Relaxed structures: PtSn

In PtSn, every Sn atom was replaced by Si, Zn or Bi. Each began in the structure of PtSn, and the atoms and the lattice relaxed within its symmetry.

PtSn (P63/mmc), relaxed in revTPSS (VASP):
{"group": "P6_3/mmc", "cell": {"a": 4.11, "c": 5.444}, "sites": [["Pt", "2a", 0, 0, 0], ["Sn", "2c", "1/3", "2/3", 0.25]]}

PtSi (P63/mmc), unstable to distortion according to a learned potential, relaxed in PBEsol (VASP):
{"group": "P6_3/mmc", "cell": {"a": 3.707, "c": 5.269}, "sites": [["Pt", "2a", 0, 0, 0], ["Si", "2c", "1/3", "2/3", 0.25]]}

PtSi (P63/mmc), unstable to distortion according to a learned potential, relaxed in LDA (SIESTA):
{"group": "P6_3/mmc", "cell": {"a": 3.693, "c": 5.256}, "sites": [["Pt", "2a", 0, 0, 0], ["Si", "2c", "1/3", "2/3", 0.25]]}

PtZn (P63/mmc), unstable to distortion according to a learned potential, relaxed in revTPSS (VASP):
{"group": "P6_3/mmc", "cell": {"a": 3.67, "c": 5.521}, "sites": [["Pt", "2a", 0, 0, 0], ["Zn", "2c", "1/3", "2/3", 0.25]]}

PtZn (P63/mmc), unstable to distortion according to a learned potential, relaxed in LDA (SIESTA):
{"group": "P6_3/mmc", "cell": {"a": 3.645, "c": 5.496}, "sites": [["Pt", "2a", 0, 0, 0], ["Zn", "2c", "1/3", "2/3", 0.25]]}

PtBi (P63/mmc), relaxed in revTPSS (VASP):
{"group": "P6_3/mmc", "cell": {"a": 4.362, "c": 5.484}, "sites": [["Bi", "2c", "1/3", "2/3", 0.25], ["Pt", "2a", 0, 0, 0]]}

PtZn (P63/mmc), held on the lattice of PtSn, relaxed in PBEsol (VASP):
{"group": "P6_3/mmc", "cell": {"a": 4.125, "c": 5.441}, "sites": [["Pt", "2a", 0, 0, 0], ["Zn", "2c", "1/3", "2/3", 0.25]]}

PtZn (P63/mmc), held on the lattice of PtSn, relaxed in revTPSS (VASP):
{"group": "P6_3/mmc", "cell": {"a": 4.11, "c": 5.445}, "sites": [["Pt", "2a", 0, 0, 0], ["Zn", "2c", "1/3", "2/3", 0.25]]}

PtZn (P63/mmc), held on the lattice of PtSn, relaxed in LDA (SIESTA):
{"group": "P6_3/mmc", "cell": {"a": 4.116, "c": 5.403}, "sites": [["Pt", "2a", 0, 0, 0], ["Zn", "2c", "1/3", "2/3", 0.25]]}
